Relaxed structures: Au3Ag12Cu

In Au3Ag12Cu, one Ag atom in 24 (site 1 of 5) was replaced by Pd or Pb. All runs used one cell of 32 atoms, in which the atoms and the lattice relaxed.

Au3Ag12Cu (P4/mmm), relaxed in GAM (VASP) (doubtful: the k-mesh, or the interpolation on it, may be too coarse):
{"group": "P4/mmm", "cell": {"a": 4.266, "c": 16.52}, "sites": [["Ag", "1c", 0.5, 0.5, 0], ["Ag", "1d", 0.5, 0.5, 0.5], ["Ag", "2h", 0.5, 0.5, 0.2457], ["Ag", "4i", 0, 0.5, 0.1189], ["Ag", "4i", 0, 0.5, 0.3728], ["Au", "1b", 0, 0, 0.5], ["Au", "2g", 0, 0, 0.2458], ["Cu", "1a", 0, 0, 0]]}

Pd substituting for Ag (site 1 of 5) in Au3Ag12Cu (P4/mmm), 1 in 24, relaxed in r2SCAN (our DFT code) (doubtful: the k-mesh, or the interpolation on it, may be too coarse):
{"group": "I4/mmm", "cell": {"a": 5.763, "c": 32.571}, "sites": [["Ag", "2b", 0, 0, 0.5], ["Ag", "4e", 0, 0, 0.1225], ["Ag", "4e", 0, 0, 0.25], ["Ag", "4e", 0, 0, 0.3781], ["Ag", "16m", 0.2487, 0.2487, 0.0585], ["Ag", "16m", 0.2497, 0.2497, 0.3138], ["Au", "4d", 0, 0.5, 0.25], ["Au", "8g", 0, 0.5, 0.1224], ["Cu", "4c", 0, 0.5, 0], ["Pd", "2a", 0, 0, 0]]}

Pd substituting for Ag (site 1 of 5) in Au3Ag12Cu (P4/mmm), 1 in 24, relaxed in PBEsol (our DFT code) (doubtful: the k-mesh, or the interpolation on it, may be too coarse):
{"group": "I4/mmm", "cell": {"a": 5.694, "c": 32.224}, "sites": [["Ag", "2b", 0, 0, 0.5], ["Ag", "4e", 0, 0, 0.1226], ["Ag", "4e", 0, 0, 0.25], ["Ag", "4e", 0, 0, 0.3779], ["Ag", "16m", 0.2489, 0.2489, 0.0588], ["Ag", "16m", 0.2498, 0.2498, 0.3137], ["Au", "4d", 0, 0.5, 0.25], ["Au", "8g", 0, 0.5, 0.1227], ["Cu", "4c", 0, 0.5, 0], ["Pd", "2a", 0, 0, 0]]}

Pd substituting for Ag (site 1 of 5) in Au3Ag12Cu (P4/mmm), 1 in 24, relaxed in GAM (VASP) (doubtful: the k-mesh, or the interpolation on it, may be too coarse):
{"group": "I4/mmm", "cell": {"a": 6.001, "c": 33.229}, "sites": [["Ag", "2b", 0, 0, 0.5], ["Ag", "4e", 0, 0, 0.1225], ["Ag", "4e", 0, 0, 0.25], ["Ag", "4e", 0, 0, 0.3779], ["Ag", "16m", 0.2486, 0.2486, 0.0588], ["Ag", "16m", 0.2498, 0.2498, 0.3138], ["Au", "4d", 0, 0.5, 0.25], ["Au", "8g", 0, 0.5, 0.1224], ["Cu", "4c", 0, 0.5, 0], ["Pd", "2a", 0, 0, 0]]}

Pd substituting for Ag (site 1 of 5) in Au3Ag12Cu (P4/mmm), 1 in 24, relaxed in HSE06 (our DFT code) (doubtful: the k-mesh, or the interpolation on it, may be too coarse):
{"group": "I4/mmm", "cell": {"a": 5.797, "c": 32.834}, "sites": [["Ag", "2b", 0, 0, 0.5], ["Ag", "4e", 0, 0, 0.1227], ["Ag", "4e", 0, 0, 0.25], ["Ag", "4e", 0, 0, 0.378], ["Ag", "16m", 0.2486, 0.2486, 0.0589], ["Ag", "16m", 0.2498, 0.2498, 0.3137], ["Au", "4d", 0, 0.5, 0.25], ["Au", "8g", 0, 0.5, 0.1227], ["Cu", "4c", 0, 0.5, 0], ["Pd", "2a", 0, 0, 0]]}

Pb substituting for Ag (site 1 of 5) in Au3Ag12Cu (P4/mmm), 1 in 24, relaxed in r2SCAN (our DFT code) (doubtful: the k-mesh, or the interpolation on it, may be too coarse):
{"group": "I4/mmm", "cell": {"a": 5.764, "c": 33.294}, "sites": [["Ag", "2b", 0, 0, 0.5], ["Ag", "4e", 0, 0, 0.1246], ["Ag", "4e", 0, 0, 0.25], ["Ag", "4e", 0, 0, 0.3744], ["Ag", "16m", 0.2453, 0.2453, 0.4376], ["Ag", "16m", 0.2497, 0.2497, 0.1875], ["Au", "4d", 0, 0.5, 0.25], ["Au", "8g", 0, 0.5, 0.1251], ["Cu", "4c", 0, 0.5, 0], ["Pb", "2a", 0, 0, 0]]}

Pb substituting for Ag (site 1 of 5) in Au3Ag12Cu (P4/mmm), 1 in 24, relaxed in PBEsol (our DFT code) (doubtful: the k-mesh, or the interpolation on it, may be too coarse):
{"group": "I4/mmm", "cell": {"a": 5.707, "c": 32.773}, "sites": [["Ag", "2b", 0, 0, 0.5], ["Ag", "4e", 0, 0, 0.1246], ["Ag", "4e", 0, 0, 0.25], ["Ag", "4e", 0, 0, 0.3743], ["Ag", "16m", 0.2456, 0.2456, 0.4375], ["Ag", "16m", 0.2497, 0.2497, 0.1876], ["Au", "4d", 0, 0.5, 0.25], ["Au", "8g", 0, 0.5, 0.1252], ["Cu", "4c", 0, 0.5, 0], ["Pb", "2a", 0, 0, 0]]}

Pb substituting for Ag (site 1 of 5) in Au3Ag12Cu (P4/mmm), 1 in 24, relaxed in GAM (VASP) (doubtful: the k-mesh, or the interpolation on it, may be too coarse):
{"group": "I4/mmm", "cell": {"a": 5.976, "c": 34.233}, "sites": [["Ag", "2b", 0, 0, 0.5], ["Ag", "4e", 0, 0, 0.1247], ["Ag", "4e", 0, 0, 0.2501], ["Ag", "4e", 0, 0, 0.3744], ["Ag", "16m", 0.2459, 0.2459, 0.4373], ["Ag", "16m", 0.2496, 0.2496, 0.1875], ["Au", "4d", 0, 0.5, 0.25], ["Au", "8g", 0, 0.5, 0.1252], ["Cu", "4c", 0, 0.5, 0], ["Pb", "2a", 0, 0, 0]]}

Pb substituting for Ag (site 1 of 5) in Au3Ag12Cu (P4/mmm), 1 in 24, relaxed in HSE06 (our DFT code) (doubtful: the k-mesh, or the interpolation on it, may be too coarse):
{"group": "I4/mmm", "cell": {"a": 5.795, "c": 33.576}, "sites": [["Ag", "2b", 0, 0, 0.5], ["Ag", "4e", 0, 0, 0.1248], ["Ag", "4e", 0, 0, 0.25], ["Ag", "4e", 0, 0, 0.3745], ["Ag", "16m", 0.246, 0.246, 0.4372], ["Ag", "16m", 0.2498, 0.2498, 0.1876], ["Au", "4d", 0, 0.5, 0.25], ["Au", "8g", 0, 0.5, 0.1253], ["Cu", "4c", 0, 0.5, 0], ["Pb", "2a", 0, 0, 0]]}
